Computed properties of FePtAl (P63/mmc)

FePtAl was derived from MnPtAl (P63/mmc) by replacing Mn by Fe.

Method
Structure relaxed by r2SCAN in the program VASP. Also run on that structure: the hybrid HSE06 (VASP). Relaxed separately: PBEsol (VASP).

Computing times, on virtual CPUs of a shared Intel Xeon server
Method | k-points | One run
r2SCAN (VASP) | 9×9×7 | not given
r2SCAN (GPAW) | 9×9×7 | 2.7 min on 6 CPUs
PBEsol (VASP) | 9×9×7 | not given
LAK (VASP) | 9×9×7 | not given
HSE06 (VASP) | 8×8×6 | not given
PBEsol+DMFT (w2dynamics) | 14×14×10 | not given
One run is the wall time to compute the 6-atom cell from scratch, at fixed geometry with those k-points, plus any analysis of its bands, orbitals and charges, which differs between methods. HSE06 (VASP) takes its exact exchange from every second k-point along each axis. DMFT's k-points and times are for primitive cells, which can have fewer atoms, and one run covers its bands and all the iterations of its loop.

A machine-learned potential finds that this structure, once disturbed, distorts and gains at least 26 meV per atom. r2SCAN: This metal's shear constants change too much with the k-mesh or smearing to give. r2SCAN tends to overstate a metal's moments. HSE06 tends to make a metal's bands too wide and its moments too large, so a GGA is often nearer to measurement. The density of states is a broadened average over interpolated bands, and can be 20% or more from the value at the Fermi level itself. Bulk FePtAl was computed with parallel spins. At its relaxed geometry under PBEsol, the lower of two antiparallel starts ends about 40 meV per magnetic atom higher, and no other order was tried.

Structure
{"space_group": "P63/mmc (No. 194)", "abc_angstrom": [4.303, 4.303, 5.258], "angles": [90, 90, 120], "sites": [["Al", "2d", 0.6667, 0.3333, 0.25], ["Fe", "2a", 0, 0, 0], ["Pt", "2c", 0.3333, 0.6667, 0.25]]}

Stability
At 0 K, PBEsol finds it unstable, with imaginary vibration at the zone centre (down to 59i cm⁻¹).

Properties
Property | r2SCAN | HSE06 | PBEsol
Formation energy (eV/atom) | −0.609 | n/a | −0.523
Spin moment per atom (μB) | 1.00 | 1.08 | 0.87
Volume per atom (Å³) | 14.05 | n/a | 13.62
Bulk modulus (GPa) | 176 | n/a | 176
Density of states at E_F (states/eV per atom) | 0.55 | 0.25 | 0.95
Shear modulus (GPa) | n/a | n/a | 37

It has no band gap in r2SCAN, and the states at the Fermi level are mainly Fe d. It has none in HSE06 either. Dynamical mean-field theory (PBEsol+DMFT in w2dynamics; U = 6.6 eV and J = 0.82 eV on Fe d) describes the paramagnet at 600 K. Such results depend on U and J. The paramagnet is a metal whose carriers scatter strongly off the large moments of Fe, so no mass enhancement is given. It has unscreened d moments of up to 2.4 μB.